Computed properties of SrPbBi4O8 (Cm)

SrPbBi4O8 was built from SrBi2O4 (C2/m) by replacing 50% of the Sr by Ba in an ordered pattern, then replacing Ba by Pb.

How was it computed?
The geometry is from r2SCAN+D3(BJ) (VASP, 520 eV cutoff) under symmetry constraints. Values from the hybrid HSE06+D3 (VASP) and rev-vdW-DF2 (VASP) follow a separate relaxation.

Computing times, on virtual CPUs of a shared Intel Xeon server
Method | k-points | One run
r2SCAN+D3(BJ) (VASP) | 5×4×5 | not given
r2SCAN+D3(BJ) (GPAW) | 5×4×5 | 50 min on 8 CPUs
rev-vdW-DF2 (VASP) | 5×4×5 | not given
r2SCAN (VASP) | 5×4×5 | not given
TASK (VASP) | 5×4×5 | not given
HSE06+D3 (VASP) | 3×2×3 | not given
RS-DDH (VASP) | 3×2×3 | not given
One run is the wall time to compute the 14-atom cell from scratch, at fixed geometry with those k-points, plus any analysis of its bands, orbitals and charges, which differs between methods. One run of RS-DDH (VASP) leaves out the run for its permittivity. Semilocal runs correct the energies, forces and stresses of HSE06+D3 (VASP) for a coarse k-mesh, and a single run's time leaves them out.

Spin-orbit coupling is left out of the properties listed below, though the crystal holds Bi and Pb. HSE06+D3 (VASP): In tests on layered crystals, this functional mostly had a layer's own lattice within 1%, but put the layers 2 to 3% too far apart. The HSE06+D3 k-mesh is coarse, which can put its gap about 0.1 eV off.

Where are the atoms?
The crystal is monoclinic (Cm). Its primitive cell in extended XYZ format, in Å:
14
Lattice="0 4.3371 0 -0.4078 0 5.8902 9.7087 -2.1685 0.2948" pbc="T T T"
O 1.527 0 0.997
O 7.631 2.169 5.141
O 3.69 0 5.184
O 5.634 2.169 1.052
O 6.207 0 3.596
O 3.059 2.169 2.67
O 7.846 0 0.72
O 1.543 2.169 5.494
Pb 4.462 0 1.636
Sr 4.87 2.169 4.439
Bi 1.689 0 4.794
Bi 7.647 2.169 1.383
Bi 8.011 0 4.549
Bi 1.289 2.169 1.64

What does the calculation predict?
Band gap (eV): r2SCAN+D3(BJ) gives 2.46, HSE06+D3 gives 3.18, rev-vdW-DF2 gives 1.92
Formation energy (eV/atom): r2SCAN+D3(BJ) gives −1.603, rev-vdW-DF2 gives −1.586
Volume per atom (Å³): r2SCAN+D3(BJ) gives 17.75, HSE06+D3 gives 18.49, rev-vdW-DF2 gives 18.10
Harmonic-mean electron mass (m_e): r2SCAN+D3(BJ) gives 0.518, rev-vdW-DF2 gives 0.486

In r2SCAN+D3(BJ) the gap is indirect; the valence edge is mainly O p and Pb s.

What is known of its stability?
At 0 K, the machine-learned potential MACE-MPA-0+D3(BJ) finds a vibration that is very soft or unstable.